Relaxed structures from a DFT study of interstitial Ta in As2Se3 (P21/c)

They can include metastable forms and reference structures, such as a clean host or a free molecule. Learned potentials proposed many of the starting structures, and made any amorphous part.

A periodic cell (As24Se36Ta, charge +2, net moment 3 μB), relaxed in DD-RSH-CAM:
61
Lattice="0 9.9959 0 0.1042 0 12.0943 12.9675 0 0.0064" pbc="T T T"
Ta 2.162 9.988 0.003
As 3.797 6.588 0.171
As 12.443 6.74 0.172
As 8.033 6.784 0.185
Se 4.364 8.789 0.984
Se 8.698 8.817 1.211
Se 0.199 8.786 1.335
Se 6.224 2.07 1.447
Se 2.051 2.195 1.435
Se 10.573 2.019 1.477
Se 2.341 5.858 1.937
Se 10.949 6.001 1.898
Se 6.403 6.07 1.858
As 10.247 8.085 2.89
As 5.875 8.155 2.899
As 1.782 7.944 2.991
As 0.416 2.956 3.232
As 4.876 3.084 3.201
As 9.224 3.057 3.202
Se 12.922 0.817 4.188
Se 4.274 0.974 4.166
Se 8.609 0.969 4.197
Se 4.585 7.1 4.629
Se 8.887 7.052 4.593
Se 0.34 7.003 4.665
Se 1.98 3.773 4.849
Se 10.863 3.75 4.843
Se 6.454 3.834 4.85
As 2.715 1.737 5.847
As 11.407 1.674 5.887
As 7.091 1.794 5.894
As 10.306 8.203 6.216
As 5.989 8.318 6.228
As 1.715 8.243 6.256
Se 2.448 6.208 7.256
Se 6.548 6.243 7.264
Se 10.935 6.16 7.259
Se 4.089 2.978 7.439
Se 8.505 2.948 7.517
Se 12.817 2.888 7.483
Se 0.158 9.012 7.936
Se 8.792 9.032 7.913
Se 4.468 9.166 7.925
As 8.177 6.944 8.91
As 12.518 6.903 8.907
As 4.013 7.024 8.872
As 2.65 2.032 9.114
As 11.525 1.836 9.213
As 7.148 1.911 9.22
Se 6.438 3.994 10.209
Se 2.095 4.121 10.167
Se 11.002 3.925 10.251
Se 6.821 7.981 10.631
Se 2.382 7.782 10.669
Se 11.176 7.921 10.663
Se 4.233 1.193 10.77
Se 8.698 1.181 10.898
Se 13.031 1.193 11.13
As 4.951 3.243 11.936
As 9.364 3.216 11.92
As 0.641 3.393 11.935

A periodic cell (As24Se36Ta, charge +1), relaxed in DD-RSH-CAM:
61
Lattice="0 9.9959 0 0.1042 0 12.0943 12.9675 0 0.0064" pbc="T T T"
As 12.152 6.251 0.048
As 3.802 6.799 0.024
As 7.987 6.807 0.164
Se 8.669 8.838 1.209
Se 0.509 9.058 1.237
Se 1.975 2.118 1.37
Se 6.329 2.099 1.419
Se 10.639 2.098 1.439
Se 4.101 8.805 1.364
Se 2.523 5.542 1.685
Se 6.452 6.001 1.861
Se 10.913 6.007 2.083
Ta 0.537 6.846 2.225
As 5.917 8.066 2.928
As 2.099 8.875 2.921
As 10.17 8.222 2.954
As 0.603 3.056 3.123
As 9.218 3.086 3.149
As 4.971 3.074 3.174
Se 8.612 0.985 4.139
Se 12.842 0.977 4.095
Se 4.494 0.969 4.203
Se 8.814 7.159 4.628
Se 12.913 6.812 4.703
Se 4.617 7.056 4.654
Se 2.167 3.749 4.803
Se 6.522 3.872 4.839
Se 10.74 3.862 4.841
As 2.834 1.707 5.824
As 11.387 1.798 5.834
As 7.137 1.826 5.882
As 1.506 8.103 6.083
As 10.262 8.229 6.299
As 6 8.28 6.258
Se 2.252 6.124 7.173
Se 6.644 6.227 7.288
Se 12.836 2.872 7.449
Se 10.682 6.174 7.414
Se 4.171 2.901 7.46
Se 8.543 2.988 7.501
Se 0.077 8.953 7.87
Se 4.383 9.044 7.879
Se 8.722 9.12 7.953
As 3.812 6.918 8.815
As 12.422 6.891 8.938
As 8.167 7.022 8.971
As 11.468 1.802 9.142
As 2.805 1.895 9.197
As 7.155 1.968 9.207
Se 10.922 3.921 10.124
Se 2.213 4.012 10.145
Se 6.535 4.059 10.2
Se 2.411 7.875 10.579
Se 6.703 8.007 10.691
Se 13.036 1.117 10.824
Se 11.283 7.998 10.778
Se 4.386 1.198 10.879
Se 8.695 1.207 10.893
As 0.653 3.202 11.819
As 5.013 3.25 11.902
As 9.388 3.253 11.87

A periodic cell (As24Se36Ta, net moment 1 μB), relaxed in DD-RSH-CAM:
61
Lattice="0 9.9959 0 0.1042 0 12.0943 12.9675 0 0.0064" pbc="T T T"
As 3.849 6.851 0.017
As 12.187 6.227 0.064
As 8.021 6.828 0.133
Se 8.704 8.839 1.214
Se 0.505 9.044 1.248
Se 1.961 2.096 1.395
Se 6.309 2.108 1.419
Se 10.636 2.089 1.447
Se 4.094 8.811 1.355
Se 2.414 5.485 1.571
Se 6.468 6.021 1.823
Se 10.877 5.966 2.057
Ta 0.52 6.807 2.267
As 5.918 8.084 2.887
As 10.214 8.187 2.942
As 2.068 8.783 2.956
As 0.588 3.071 3.128
As 4.955 3.097 3.173
As 9.22 3.086 3.155
Se 4.458 0.994 4.194
Se 8.607 0.992 4.157
Se 12.874 0.969 4.153
Se 4.632 7.071 4.631
Se 8.828 7.163 4.625
Se 12.875 6.801 4.744
Se 2.171 3.767 4.792
Se 6.516 3.882 4.838
Se 10.739 3.847 4.852
As 2.806 1.721 5.827
As 7.118 1.835 5.887
As 11.4 1.785 5.855
As 1.476 8.092 6.081
As 6.009 8.291 6.238
As 10.306 8.217 6.28
Se 2.26 6.122 7.177
Se 6.673 6.252 7.278
Se 10.704 6.168 7.415
Se 4.154 2.912 7.464
Se 12.834 2.882 7.473
Se 8.526 2.991 7.51
Se 4.387 9.067 7.845
Se 13.033 8.965 7.894
Se 8.77 9.136 7.932
As 3.804 6.953 8.815
As 12.431 6.902 8.956
As 8.211 7.048 8.956
As 11.474 1.795 9.159
As 2.798 1.893 9.201
As 7.141 1.975 9.219
Se 10.923 3.917 10.139
Se 2.208 4.008 10.153
Se 6.519 4.071 10.2
Se 2.423 7.895 10.574
Se 6.751 8.037 10.659
Se 13.037 1.098 10.834
Se 11.276 7.977 10.793
Se 4.381 1.176 10.875
Se 8.686 1.205 10.897
As 0.659 3.188 11.836
As 4.989 3.24 11.891
As 9.388 3.251 11.877

A periodic cell (As24Se36Ta, charge -1), relaxed in DD-RSH-CAM:
61
Lattice="0 9.9959 0 0.1042 0 12.0943 12.9675 0 0.0064" pbc="T T T"
As 12.515 6.664 0.202
As 4.025 6.823 0.203
As 8.098 6.892 0.159
Se 0.23 8.69 1.234
Se 8.856 8.907 1.256
Se 4.394 8.996 1.312
Se 1.862 2.001 1.516
Se 6.388 1.997 1.543
Se 10.562 2.007 1.508
Se 2.488 5.855 1.843
Se 10.914 5.895 1.844
Se 6.588 6.119 1.879
As 1.827 7.914 2.874
As 10.381 8.004 2.865
As 6.013 8.225 2.886
As 4.849 3.055 3.09
As 0.46 2.98 3.243
As 9.171 2.988 3.227
Se 4.285 0.957 4.146
Se 12.807 0.876 4.221
Se 8.587 0.917 4.271
Se 0.438 6.867 4.583
Se 8.981 7.015 4.573
Se 4.688 7.095 4.586
Se 6.356 3.82 4.826
Se 2.036 3.717 4.908
Se 10.712 3.752 4.92
As 2.757 1.657 5.862
As 11.297 1.683 5.925
As 6.988 1.779 5.88
As 1.823 8.042 6.218
As 10.427 8.126 6.191
As 6.005 8.336 6.203
Se 6.693 6.301 7.246
Se 2.533 6.04 7.298
Se 10.963 6.083 7.291
Se 4.06 2.791 7.609
Se 12.728 2.791 7.575
Se 8.171 2.987 7.615
Se 4.408 9.139 7.82
Se 8.926 9.12 7.8
Se 0.263 8.878 7.886
As 12.604 6.804 8.899
As 4.095 6.967 8.921
As 8.237 7.096 8.913
As 6.917 1.549 9.088
As 2.585 1.676 9.174
As 11.312 1.839 9.286
Se 1.885 3.786 10.135
Se 10.8 3.965 10.253
Se 7.014 4.748 10.541
As 4.418 4.527 10.642
Se 2.599 7.766 10.647
Se 11.271 7.828 10.64
Se 6.908 8.205 10.634
Se 12.808 1 10.981
Se 4.02 1.072 11.005
Se 8.345 1.258 11.032
Ta 5.921 2.654 11.251
As 0.491 3.05 12.005
As 9.278 3.308 12.012

A periodic cell (As24Se36Ta, charge -2, net moment 1 μB), relaxed in DD-RSH-CAM:
61
Lattice="0 9.9959 0 0.1042 0 12.0943 12.9675 0 0.0064" pbc="T T T"
As 8.089 6.862 0.146
As 4.054 6.744 0.198
As 12.504 6.659 0.21
Se 0.256 8.684 1.223
Se 8.837 8.915 1.229
Se 4.391 8.98 1.305
Se 1.87 1.978 1.501
Se 6.423 1.97 1.547
Se 10.595 2.01 1.52
Se 2.491 5.826 1.852
Se 10.897 5.946 1.864
Se 6.615 6.111 1.901
As 1.853 7.905 2.865
As 10.361 8.07 2.859
As 6.003 8.235 2.875
As 4.864 3.01 3.073
As 0.463 2.961 3.226
As 9.201 2.985 3.227
Se 4.281 0.93 4.16
Se 12.803 0.878 4.243
Se 8.614 0.917 4.275
Se 0.442 6.888 4.581
Se 4.686 7.097 4.582
Se 8.979 7.059 4.575
Se 6.363 3.806 4.805
Se 2.036 3.699 4.891
Se 10.741 3.774 4.916
As 2.762 1.659 5.881
As 11.28 1.704 5.937
As 7.018 1.791 5.895
As 1.841 8.043 6.231
As 10.413 8.151 6.214
As 5.989 8.344 6.208
Se 6.689 6.289 7.223
Se 2.524 6.016 7.284
Se 10.98 6.098 7.287
Se 4.013 2.837 7.627
Se 12.719 2.813 7.578
Se 8.209 2.969 7.617
Se 4.396 9.129 7.817
Se 8.905 9.113 7.83
Se 0.282 8.892 7.898
As 12.616 6.808 8.901
As 4.113 6.901 8.914
As 8.212 7.062 8.916
As 6.824 1.514 9.049
As 2.533 1.73 9.192
As 11.289 1.897 9.297
Se 1.846 3.842 10.149
Se 10.87 4.031 10.308
Se 6.999 4.73 10.529
As 4.467 4.535 10.595
Se 11.273 7.832 10.639
Se 6.881 8.169 10.631
Se 2.623 7.68 10.651
Se 3.987 1.022 10.961
Se 12.783 1.026 10.979
Se 8.235 1.329 11.003
Ta 5.927 2.582 11.238
As 0.491 3.066 12.014
As 9.362 3.374 12.059

A periodic cell (As24Se36Ta, charge -3), relaxed in DD-RSH-CAM:
61
Lattice="0 9.9959 0 0.1042 0 12.0943 12.9675 0 0.0064" pbc="T T T"
As 8.278 6.935 0.048
Ta 2.681 7.484 1.007
Se 0.321 8.511 1.097
Se 8.955 8.966 1.104
Se 4.678 8.965 1.194
Se 1.856 1.799 1.445
Se 10.425 2.157 1.444
Se 6.108 2.395 1.449
As 4.182 5.447 1.517
Se 1.738 5.264 1.642
Se 10.853 5.971 1.694
Se 6.947 6.126 1.884
As 10.47 8.081 2.771
As 6.245 8.201 2.899
As 0.529 2.883 3.173
As 4.66 3.176 3.213
As 9.099 3.176 3.198
As 2.242 8.548 3.259
Se 8.458 1.094 4.195
Se 12.852 0.818 4.267
Se 4.412 0.908 4.29
Se 4.841 7.059 4.469
Se 9.023 7.112 4.463
Se 0.582 7.19 4.46
Se 10.759 3.864 4.798
Se 6.281 4.011 4.838
Se 2.029 3.685 4.884
As 2.788 1.637 5.887
As 11.319 1.803 5.864
As 6.911 1.959 5.874
As 10.395 8.282 6.109
As 1.719 8.285 6.242
As 6.004 8.309 6.205
Se 10.968 6.225 7.12
Se 6.673 6.278 7.239
Se 2.352 6.265 7.349
Se 4.049 2.917 7.521
Se 12.726 2.908 7.522
Se 8.318 3.097 7.533
Se 8.876 9.136 7.807
Se 13.004 9.148 7.815
Se 4.49 9.112 7.934
As 8.271 7.052 8.849
As 12.442 7.072 8.832
As 3.844 7.072 9.088
As 2.773 1.73 9.235
As 11.338 1.9 9.24
As 6.842 2.114 9.237
Se 2.103 3.87 10.187
Se 10.79 4.034 10.216
Se 6.228 4.211 10.25
Se 10.967 8.052 10.458
Se 6.882 8.036 10.577
Se 2.265 8.058 10.62
Se 4.391 1.006 10.775
Se 12.84 1.073 10.903
Se 8.435 1.318 10.879
As 0.64 3.125 11.95
As 4.652 3.337 11.922
As 9.188 3.34 11.881
As 12.373 6.733 11.968

A periodic cell (As24Se36Ta, charge +3, net moment 2 μB), relaxed in DD-RSH-CAM:
61
Lattice="0 9.9959 0 0.1042 0 12.0943 12.9675 0 0.0064" pbc="T T T"
As 12.453 6.733 0.15
As 3.769 6.739 0.205
As 8.085 6.806 0.154
Se 8.749 8.841 1.19
Se 4.099 8.898 1.204
Se 0.207 8.781 1.311
Se 6.228 2.064 1.433
Se 2.05 2.177 1.405
Se 10.581 1.995 1.462
Se 6.473 6.046 1.844
Se 2.327 5.846 1.906
Se 10.95 5.969 1.871
As 10.265 8.053 2.86
As 1.757 7.899 3.014
As 0.416 2.927 3.214
As 9.209 3.001 3.18
As 4.886 3.061 3.204
As 6.537 7.934 3.245
Se 12.92 0.794 4.189
Se 8.613 0.921 4.213
Se 4.296 0.953 4.175
Se 8.764 6.997 4.499
Se 0.272 6.946 4.644
Se 4.849 7.061 4.682
Se 10.844 3.73 4.807
Se 1.977 3.768 4.815
Se 6.467 3.822 4.853
As 2.74 1.752 5.833
As 11.395 1.669 5.866
As 7.096 1.785 5.898
As 1.629 8.229 6.207
As 10.232 8.228 6.234
As 6.039 8.367 6.366
Se 10.794 6.14 7.23
Se 2.424 6.219 7.209
Se 6.599 6.268 7.331
Se 4.102 3.026 7.415
Se 8.518 2.942 7.519
Se 12.771 2.91 7.467
Se 12.992 8.989 7.857
Se 4.413 9.19 7.937
Se 8.805 9.055 7.969
As 12.437 6.874 8.847
As 3.95 7.04 8.861
As 8.2 6.959 8.989
As 2.619 2.126 9.063
As 7.144 1.926 9.221
As 11.463 1.872 9.192
Se 6.436 3.998 10.228
Se 2.11 4.194 10.171
Se 10.994 3.946 10.26
Se 2.295 7.777 10.636
Se 11.17 7.91 10.646
Se 4.192 1.237 10.731
Se 6.815 8.01 10.672
Se 8.7 1.189 10.891
Se 0.145 1.24 10.997
As 9.361 3.211 11.931
As 0.653 3.399 11.915
As 4.943 3.252 11.952
Ta 2.306 9.964 12.075

A periodic cell (As24Se36Ta, charge +2, net moment 1 μB), relaxed in DD-RSH-CAM:
61
Lattice="0 9.9959 0 0.1042 0 12.0943 12.9675 0 0.0064" pbc="T T T"
As 4.019 6.324 0.242
As 12.452 6.697 0.154
As 7.986 6.83 0.161
Se 4.218 8.775 1.09
Se 8.674 8.847 1.201
Se 0.293 8.701 1.321
Se 2.11 2.092 1.425
Se 6.196 2.36 1.429
Se 10.535 2.002 1.473
Se 6.296 6.18 1.849
Se 10.927 6.012 1.88
Se 2.475 5.688 1.952
As 10.238 8.103 2.869
As 5.894 8.296 2.925
As 1.894 7.823 2.966
As 0.427 2.869 3.2
As 9.213 3.053 3.21
As 4.863 3.193 3.247
Se 4.322 1.034 4.148
Se 12.912 0.744 4.181
Se 8.583 0.981 4.227
Se 0.383 6.946 4.62
Se 8.856 7.087 4.566
Se 4.645 7.172 4.644
Se 10.893 3.719 4.824
Se 1.923 3.72 4.857
Se 6.481 3.901 4.885
As 2.733 1.699 5.834
As 11.391 1.634 5.863
As 7.062 1.844 5.912
As 1.719 8.216 6.224
As 10.298 8.194 6.216
As 6.021 8.371 6.282
Se 6.627 6.273 7.237
Se 10.903 6.143 7.259
Se 2.45 6.199 7.254
Se 4.052 2.956 7.444
Se 12.767 2.849 7.489
Se 8.472 2.972 7.561
Se 0.125 9 7.867
Se 8.828 9.074 7.928
Se 4.473 9.162 7.962
As 12.526 6.899 8.875
As 3.989 7.021 8.906
As 8.192 6.982 8.919
As 2.57 1.979 9.07
As 11.487 1.809 9.229
As 7.039 2.023 9.26
Se 2.115 4.095 10.153
Se 6.374 4.145 10.216
Se 11.047 3.896 10.281
Se 6.789 8.028 10.615
Se 4.123 1.137 10.717
Se 2.416 7.67 10.718
Se 11.205 7.912 10.659
Se 8.594 1.254 10.918
Se 0.183 1.144 11.046
As 0.708 3.319 11.941
As 9.361 3.252 11.937
As 4.809 3.47 11.918
Ta 2.399 9.878 12.079

A periodic cell (As24Se36Ta, net moment 1 μB), relaxed in HSE06:
61
Lattice="0 9.9959 0 0.1042 0 12.0943 12.9675 0 0.0064" pbc="T T T"
As 8.005 6.742 0.222
As 12.407 6.752 0.205
As 3.77 6.804 0.255
Se 0.045 8.814 1.222
Se 8.713 8.786 1.204
Se 6.123 2.023 1.309
Se 4.361 8.893 1.267
Se 10.641 1.954 1.442
Se 2.003 2.098 1.523
Se 10.876 5.931 1.901
Se 2.219 5.994 1.941
Se 6.478 6.077 1.969
As 10.257 8.024 2.888
As 1.63 8.105 2.9
As 5.924 8.201 2.945
As 9.182 2.948 3.144
As 4.96 3.097 3.143
As 0.619 3.044 3.28
Se 8.621 0.859 4.169
Se 4.356 1.036 4.209
Se 0.042 0.929 4.253
Se 8.868 7.005 4.593
Se 0.271 7.083 4.635
Se 4.561 7.114 4.632
Se 6.689 3.827 4.687
Se 10.72 3.742 4.827
Se 2.164 3.869 4.92
As 7.088 1.776 5.823
As 11.385 1.701 5.868
As 2.946 1.899 6.019
As 5.999 8.214 6.247
As 10.273 8.161 6.219
As 1.619 8.274 6.274
Se 6.656 6.148 7.247
Se 10.879 6.111 7.263
Se 2.258 6.224 7.303
Se 4.516 3.191 7.364
Se 8.56 2.837 7.48
Se 12.761 2.924 7.475
Se 4.522 9.034 7.943
Se 8.788 9.011 7.947
Se 12.931 9.004 7.912
As 8.177 6.913 8.943
As 12.443 6.897 8.928
As 3.842 6.929 8.964
As 2.355 1.212 9.141
As 7.176 1.811 9.166
As 11.471 1.912 9.218
Ta 3.907 3.187 9.836
Se 6.517 4.04 10.046
Se 10.925 3.98 10.276
Se 2.027 4.508 10.528
Se 0.328 1.184 10.745
Se 2.464 7.897 10.699
Se 6.759 7.909 10.652
Se 11.086 7.891 10.68
Se 3.93 0.95 10.846
Se 8.684 1.153 10.894
As 9.373 3.169 11.966
As 5.205 3.771 12.039
As 0.579 3.146 12.08

A periodic cell (As24Se36Ta, net moment 1 μB), relaxed in DD-RSH-CAM:
61
Lattice="0 9.9959 0 0.1042 0 12.0943 12.9675 0 0.0064" pbc="T T T"
As 8.004 6.744 0.219
As 12.408 6.751 0.201
As 3.774 6.804 0.253
Se 0.046 8.809 1.222
Se 8.714 8.782 1.208
Se 6.125 2.019 1.309
Se 4.359 8.893 1.268
Se 10.637 1.951 1.439
Se 2.002 2.095 1.523
Se 10.875 5.94 1.899
Se 2.219 6.003 1.939
Se 6.479 6.08 1.968
As 10.257 8.027 2.895
As 1.628 8.109 2.905
As 5.923 8.202 2.946
As 9.185 2.948 3.144
As 4.962 3.099 3.139
As 0.615 3.046 3.274
Se 8.62 0.86 4.167
Se 4.355 1.043 4.211
Se 0.045 0.933 4.254
Se 8.869 7.003 4.596
Se 0.272 7.083 4.638
Se 4.562 7.114 4.634
Se 6.688 3.827 4.684
Se 10.72 3.744 4.826
Se 2.161 3.864 4.915
As 7.088 1.779 5.822
As 11.384 1.703 5.866
As 2.945 1.901 6.023
As 5.999 8.212 6.249
As 10.27 8.157 6.226
As 1.616 8.268 6.282
Se 6.654 6.145 7.248
Se 10.882 6.107 7.265
Se 2.26 6.215 7.302
Se 4.517 3.195 7.363
Se 8.558 2.838 7.478
Se 12.758 2.924 7.476
Se 4.522 9.032 7.943
Se 12.929 9.007 7.914
Se 8.787 9.014 7.95
As 8.178 6.911 8.939
As 12.445 6.896 8.926
As 3.84 6.928 8.962
As 2.354 1.214 9.142
As 7.183 1.814 9.169
As 11.469 1.91 9.218
Ta 3.906 3.191 9.835
Se 6.516 4.042 10.045
Se 10.928 3.981 10.275
Se 2.018 4.508 10.536
Se 6.762 7.91 10.647
Se 0.329 1.184 10.742
Se 2.467 7.897 10.7
Se 11.087 7.892 10.677
Se 3.927 0.954 10.846
Se 8.684 1.14 10.896
As 9.373 3.162 11.959
As 5.212 3.768 12.039
As 0.58 3.147 12.079
